Computed properties of ZnBe4SeTe4 (Imm2)

ZnBe4SeTe4 was built from CdHg4SeTe4 (Imm2; itself made from HgTe by substitution) by replacing Cd by Zn, then replacing Hg by Be.

r2SCAN: meta-GGA DFT (VASP), gave the structure
HSE06: hybrid DFT (VASP), at the r2SCAN geometry
PBEsol: plane-wave DFT (VASP), relaxed for itself

Computing times, on virtual CPUs of a shared Intel Xeon server
Method | k-points | One run
r2SCAN (VASP) | 7×7×7 | 7.6 min on 4 CPUs
PBEsol (VASP) | 7×7×7 | 3.9 min on 1 CPU
MS1 (VASP) | 7×7×7 | 11 min on 2 CPUs
HSE06 (VASP) | 4×4×4 | 7.8 min on 16 CPUs
One run is the wall time to compute the 10-atom cell from scratch, at fixed geometry with those k-points, plus any analysis of its bands, orbitals and charges, which differs between methods.

Spin-orbit coupling is left out of the properties listed below, though the crystal holds Te.

Property | Method and value
Band gap (eV) | r2SCAN gives 2.11, HSE06 gives 2.48, PBEsol gives 1.56
Formation energy (eV/atom) | r2SCAN gives −0.538, PBEsol gives −0.408
Volume per atom (Å³) | r2SCAN gives 22.66, PBEsol gives 22.12
Harmonic-mean electron mass (m_e) | r2SCAN gives 0.352, PBEsol gives 0.336
Harmonic-mean hole mass (m_e) | r2SCAN gives 0.33, PBEsol gives 0.30

In r2SCAN the gap is direct; the valence edge is mainly Te p.

At 0 K, the machine-learned potential PET-OMat-S finds no imaginary vibration in a supercell of 40 atoms.

Orthorhombic, Imm2 (No. 44), with a = 3.998 Å, b = 3.998 Å, c = 28.359 Å
Se 2b (1/2, 0, 0.0532)
Zn 2a (0, 0, 0.4032)
Te 2b (0, 1/2, 0.1454), 2b (1/2, 0, 0.2452), 2b (0, 1/2, 0.3447), 2b (1/2, 0, 0.4614)
Be 2a (0, 0, 0.0108), 2a (0, 0, 0.5955), 2a (0, 0, 0.1952), 2a (0, 0, 0.7953)

Zn has 4 Te at 2.59 to 2.60 Å.